Relaxed structures: PbTe

In PbTe, a fraction x of the Te atoms was replaced by S. Every composition used one cell of 8 atoms with 4 of these sites, and the atoms and the lattice relaxed.

Pb4Te3S (Pm-3m), unstable to distortion according to a learned potential, relaxed in LDA (CP2K):
{"group": "Pm-3m", "cell": {"a": 6.237}, "sites": [["Pb", "1b", 0.5, 0.5, 0.5], ["Pb", "3d", 0, 0, 0.5], ["S", "1a", 0, 0, 0], ["Te", "3c", 0, 0.5, 0.5]]}

Pb2TeS (P4/mmm), relaxed in LDA (CP2K):
{"group": "P4/mmm", "cell": {"a": 4.316, "c": 6.116}, "sites": [["Pb", "1b", 0, 0, 0.5], ["Pb", "1c", 0.5, 0.5, 0], ["S", "1a", 0, 0, 0], ["Te", "1d", 0.5, 0.5, 0.5]]}

Pb4TeS3 (Pm-3m), unstable to distortion according to a learned potential, relaxed in LDA (CP2K):
{"group": "Pm-3m", "cell": {"a": 5.963}, "sites": [["Pb", "1a", 0, 0, 0], ["Pb", "3c", 0, 0.5, 0.5], ["S", "3d", 0, 0, 0.5], ["Te", "1b", 0.5, 0.5, 0.5]]}
